Relaxed structures: Cd5Hg3Te8

In Cd5Hg3Te8, every Hg atom was replaced by Be, Mg, Zn or Pb. Each began in the structure of Cd5Hg3Te8, and the atoms and the lattice relaxed within its symmetry.

Cd5Pb3Te8 (Cm), relaxed in PBE (VASP):
{"group": "Cm", "cell": {"a": 32.376, "b": 4.706, "c": 7.881, "beta": 94.2}, "sites": [["Cd", "2a", 0.008, 0, 0.0612], ["Cd", "2a", 0.1156, 0, 0.7198], ["Cd", "2a", 0.2394, 0.5, 0.7003], ["Cd", "2a", 0.3811, 0.5, 0.2666], ["Cd", "2a", 0.4957, 0, 0.563], ["Pb", "2a", 0.1436, 0.5, 0.2597], ["Pb", "2a", 0.2675, 0, 0.2688], ["Pb", "2a", 0.3774, 0, 0.728], ["Te", "2a", 0.0831, 0.5, 0.5546], ["Te", "2a", 0.0973, 0, 0.0691], ["Te", "2a", 0.1968, 0, 0.5668], ["Te", "2a", 0.2298, 0.5, 0.0564], ["Te", "2a", 0.3236, 0.5, 0.5631], ["Te", "2a", 0.3512, 0, 0.0922], ["Te", "2a", 0.4665, 0.5, 0.3792], ["Te", "2a", 0.4733, 0, 0.9013]]}

Cd5Pb3Te8 (Cm), held on the lattice of Cd5Hg3Te8, relaxed in PBE (VASP):
{"group": "Cm", "cell": {"a": 30.734, "b": 4.7, "c": 8.117, "beta": 94.95}, "sites": [["Cd", "2a", 0.0071, 0.5, 0.5205], ["Cd", "2a", 0.1177, 0, 0.381], ["Cd", "2a", 0.2462, 0.5, 0.1445], ["Cd", "2a", 0.3804, 0.5, 0.7021], ["Cd", "2a", 0.4896, 0.5, 0.0035], ["Pb", "2a", 0.1373, 0.5, 0.9393], ["Pb", "2a", 0.2673, 0, 0.5979], ["Pb", "2a", 0.3722, 0, 0.2243], ["Te", "2a", 0.081, 0, 0.0463], ["Te", "2a", 0.0993, 0.5, 0.5655], ["Te", "2a", 0.2032, 0, 0.2562], ["Te", "2a", 0.232, 0.5, 0.7949], ["Te", "2a", 0.3236, 0.5, 0.3841], ["Te", "2a", 0.3515, 0, 0.8504], ["Te", "2a", 0.4701, 0.5, 0.6562], ["Te", "2a", 0.4716, 0, 0.1832]]}
